Relaxed structures: In2Al5P7

In In2Al5P7, one Al atom in 15 (site 5 of 5) was replaced by Si, Zn or Ge. All runs used one cell of 42 atoms, in which the atoms and the lattice relaxed.

In2Al5P7 (Cm), relaxed in PBE (VASP):
{"group": "Cm", "cell": {"a": 6.893, "b": 3.979, "c": 22.91, "beta": 95.75}, "sites": [["Al", "2a", 0.0731, 0.5, 0.7194], ["Al", "2a", 0.142, 0, 0.4261], ["Al", "2a", 0.2857, 0, 0.8571], ["Al", "2a", 0.4295, 0, 0.2883], ["Al", "2a", 0.4984, 0.5, 0.9951], ["In", "2a", 0.2135, 0.5, 0.1408], ["In", "2a", 0.3573, 0.5, 0.5719], ["P", "2a", 0.0386, 0.5, 0.6156], ["P", "2a", 0.1072, 0, 0.3214], ["P", "2a", 0.176, 0.5, 0.0279], ["P", "2a", 0.2508, 0, 0.7524], ["P", "2a", 0.3196, 0.5, 0.459], ["P", "2a", 0.3948, 0, 0.1846], ["P", "2a", 0.4635, 0.5, 0.8904]]}

Si substituting for Al (site 5 of 5) in In2Al5P7 (Cm), 1 in 15, relaxed in PBE (VASP):
42
Lattice="5.9618 -3.4421 -0.0246 -5.9677 -3.4522 0.0123 2.0578 -1.1881 -22.7111" pbc="T T T"
Al 4.043 -4.652 -22.59
Al -3.894 -4.631 -22.565
Al 0.052 -4.629 -22.579
P 4.042 -4.675 -20.191
P -3.875 -4.619 -20.166
P 0.028 -4.615 -20.183
Si -1.924 -3.487 -19.49
Al 0.062 -6.932 -19.447
Al 2.052 -3.485 -19.447
P -1.942 -3.477 -17.179
P 0.046 -6.923 -17.091
P 2.036 -3.476 -17.091
Al 2.028 -5.769 -16.38
Al 0.054 -2.324 -16.372
Al 4.025 -2.331 -16.384
P -1.955 -5.752 -14.014
P 2.032 -5.772 -14.022
P 0.022 -2.329 -14.014
In 0.042 -4.623 -13.008
In 4.011 -4.604 -13.025
In 2.017 -1.175 -13.012
P 3.993 -4.601 -10.454
P 0.018 -4.609 -10.439
P 2.005 -1.161 -10.442
Al -1.971 -3.461 -9.687
Al 2.007 -3.458 -9.693
Al 5.984 -3.454 -9.705
P 0.019 -6.908 -7.307
P -1.968 -3.462 -7.3
P 2.01 -3.46 -7.307
Al 2.009 -5.758 -6.557
Al -1.969 -5.76 -6.55
Al 0.022 -2.313 -6.55
P -1.975 -5.756 -4.183
P 2.003 -5.755 -4.188
P 0.015 -2.309 -4.183
In 0.014 -4.607 -3.19
In 3.995 -4.601 -3.2
In 2.005 -1.163 -3.188
P -0.014 -4.591 -0.609
P 3.982 -4.587 -0.618
P 1.987 -1.159 -0.606

Zn substituting for Al (site 5 of 5) in In2Al5P7 (Cm), 1 in 15, relaxed in PBE (VASP):
42
Lattice="5.9512 -3.4359 0.0005 -5.9505 -3.4346 -0.0002 1.9823 -1.1445 -22.8978" pbc="T T T"
Al 0.007 -4.584 -22.747
Al 3.966 -4.57 -22.747
Al 1.973 -1.149 -22.747
P 0.009 -4.585 -20.392
P 3.966 -4.569 -20.392
P 1.972 -1.15 -20.392
Al 1.983 -3.435 -19.66
Al 5.95 -3.435 -19.659
Zn -1.985 -3.434 -19.639
P -1.984 -3.434 -17.233
P 1.983 -3.435 -17.246
P 5.95 -3.435 -17.245
Al -1.984 -5.706 -16.513
Al 2 -5.735 -16.513
Al -0.017 -2.299 -16.513
P 1.977 -5.721 -14.112
P 0.006 -2.286 -14.112
P 3.966 -2.298 -14.112
In -3.962 -4.576 -13.078
In -0.005 -4.577 -13.078
In 3.967 -4.586 -13.078
P -3.965 -4.579 -10.506
P -0.001 -4.58 -10.505
P 3.967 -4.582 -10.505
Al 1.984 -3.435 -9.751
Al 5.951 -3.436 -9.751
Al -1.983 -3.435 -9.748
P -1.983 -3.435 -7.361
P 1.984 -3.434 -7.363
P 5.95 -3.436 -7.363
Al 1.984 -5.725 -6.605
Al 0 -2.29 -6.6
Al 3.967 -2.291 -6.6
P 1.984 -5.725 -4.239
P 0 -2.29 -4.232
P 3.967 -2.291 -4.232
In -3.966 -4.577 -3.18
In 0.003 -4.582 -3.18
In 3.965 -4.583 -3.18
P -3.967 -4.573 -0.637
P 0.006 -4.583 -0.636
P 3.961 -4.584 -0.636

Ge substituting for Al (site 5 of 5) in In2Al5P7 (Cm), 1 in 15, relaxed in PBE (VASP):
42
Lattice="5.9834 -3.4545 -0.0099 -5.9835 -3.4547 0.005 2.0229 -1.1679 -22.7894" pbc="T T T"
Al 0.038 -4.628 -22.695
Al 4.02 -4.619 -22.686
Al 2.021 -1.172 -22.681
P 0.082 -4.653 -20.316
P 4.012 -4.552 -20.298
P 1.959 -1.199 -20.293
Ge -1.969 -3.469 -19.552
Al 0.023 -6.914 -19.523
Al 2.01 -3.472 -19.523
P 0.013 -6.915 -17.143
P -1.986 -3.46 -17.111
P 2.006 -3.463 -17.143
Al 1.998 -5.76 -16.392
Al 0.021 -2.304 -16.39
Al 4.001 -2.321 -16.395
P -1.974 -5.765 -14.028
P 2.014 -5.769 -14.029
P 0.017 -2.317 -14.028
In 0.021 -4.618 -13.029
In 4.009 -4.616 -13.038
In 2.013 -1.164 -13.033
P 0.008 -4.611 -10.457
P 3.998 -4.611 -10.465
P 2.004 -1.157 -10.46
Al -1.984 -3.46 -9.71
Al 2.005 -3.46 -9.715
Al 5.993 -3.461 -9.72
P -1.981 -3.462 -7.323
P 2.007 -3.461 -7.328
P 5.995 -3.462 -7.333
Al 2.007 -5.765 -6.584
Al 0.013 -2.31 -6.573
Al 4.001 -2.31 -6.578
P 2.005 -5.764 -4.22
P 0.009 -2.309 -4.206
P 3.998 -2.308 -4.211
In -3.979 -4.61 -3.213
In 0.015 -4.615 -3.219
In 3.997 -4.613 -3.222
P -3.987 -4.604 -0.632
P 0.008 -4.611 -0.641
P 3.988 -4.609 -0.642
